PbNi2TlF9 (C2/c)

The starting structure is that of NaPbFe2F9 (C2/c), with Fe replaced by Ni, and Na replaced by Tl.

VASP relaxed the atoms and the lattice in PBE+U, with PBE PAW potentials (F, Ni_pv, Tl_d, Pb_d), a 520 eV cutoff, Gaussian smearing of 0.05 eV, U = 6.2 eV on Ni d and 4×4×3 k-points along the computed cell's own vectors. r2SCAN was run once at that geometry, with no U, from the same starting spins. The spins are collinear and spin–orbit coupling is left out, so no moment has an orbital part. An atom's moment is the part within a sphere round it, so the atoms' moments needn't add up to the cell's. In a test, such moments on V to Ni lay typically 0.2 to 0.4 μB from measured ordered moments. In a test, a search of spin orders like the one below ended with antiparallel spins for three in four known antiferromagnets, and with parallel ones for seven in eight ferromagnets.

Computing times, on virtual CPUs of a shared Intel Xeon server
Method | k-points | Work | Runs | Total CPU time
PBE+U (VASP) | 4×4×3 | 1 cell of 26 atoms, relaxed | 12 | 25 h
r2SCAN (VASP) | 4×4×3 | 1 cell of 26 atoms, fixed geometry | 1 | 6.4 h
A total includes any relaxation, mostly from another method's geometry, and further runs for band edges, spin states, other properties or references, whose cells and meshes can differ.

A machine-learned potential finds that the relaxed structure, once disturbed, distorts and gains about 10 meV per atom or more. The PBE+U formation energy is against the pure elements, each relaxed by the same method but with no U on Ni. It includes the fitted corrections of Wang et al. (2021) that the Materials Project uses: −0.462 eV for each F and −2.541 eV for each Ni. In a test on known compounds, such values lay typically 0.05 eV per atom from measured enthalpies, and over 0.18 in one case of ten. It doesn't show whether the crystal is stable against other compounds.

The crystal is monoclinic (C2/c). Its 26-atom cell in fractional coordinates:
a, b, c = 7.642, 7.642, 7.851 Å; α, β, γ = 90.37°, 90.37°, 127.36°
F 0.8665 0.1738 0.459
F 0.1335 0.8262 0.541
F 0.8262 0.1335 0.041
F 0.1738 0.8665 0.959
F 0.019 0.981 0.25
F 0.981 0.019 0.75
F 0.9058 0.5183 0.2599
F 0.0942 0.4817 0.7401
F 0.4817 0.0942 0.2401
F 0.5183 0.9058 0.7599
F 0.3112 0.6445 0.4298
F 0.6888 0.3555 0.5702
F 0.3555 0.6888 0.0702
F 0.6445 0.3112 0.9298
F 0.7294 0.6942 0.9953
F 0.2706 0.3058 0.0047
F 0.3058 0.2706 0.5047
F 0.6942 0.7294 0.4953
Ni 0 0 0.5
Ni 0 0 0
Ni 0 0.5 0.5
Ni 0.5 0 0
Tl 0 0.5 0
Tl 0.5 0 0.5
Pb 0.5273 0.4727 0.25
Pb 0.4727 0.5273 0.75

Spin moments in μB, in the same order of atoms:
PBE+U: 0.00 0.00 0.00 0.00 0.00 0.00 −0.02 −0.02 0.02 0.02 −0.02 −0.02 0.02 0.02 −0.02 −0.02 0.02 0.02 1.83 −1.83 −1.84 1.84 −0.01 0.01 0.00 0.00
r2SCAN: −0.01 −0.01 0.01 0.01 0.00 0.00 −0.03 −0.03 0.03 0.03 −0.03 −0.03 0.03 0.03 −0.03 −0.03 0.03 0.03 1.75 −1.75 −1.76 1.76 −0.01 0.01 0.00 0.00

Property | Method and value
Net spin moment of the 26-atom cell | PBE+U gives 0.00 μB, r2SCAN gives 0.00 μB
Formation energy | PBE+U gives −2.326 eV/atom
Volume | PBE+U gives 14.02 Å³ per atom

In PBE+U the state given has antiparallel spins that cancel, and a gap at the computed k-points. Its spins started with sizes of 1 μB on Ni. The crystal was first relaxed from a start with parallel spins, and two other patterns of signs were then tried at that geometry. The lower lay 10 meV per atom of Ni below the first state, so it was relaxed in its turn and is the one given. The first had parallel spins, with a net moment of 8.00 μB for this cell. An order that wasn't tried may lie lower. The relaxation kept the symmetry of the atoms and their starting spins. Any distortions of under 0.02 Å were then averaged out.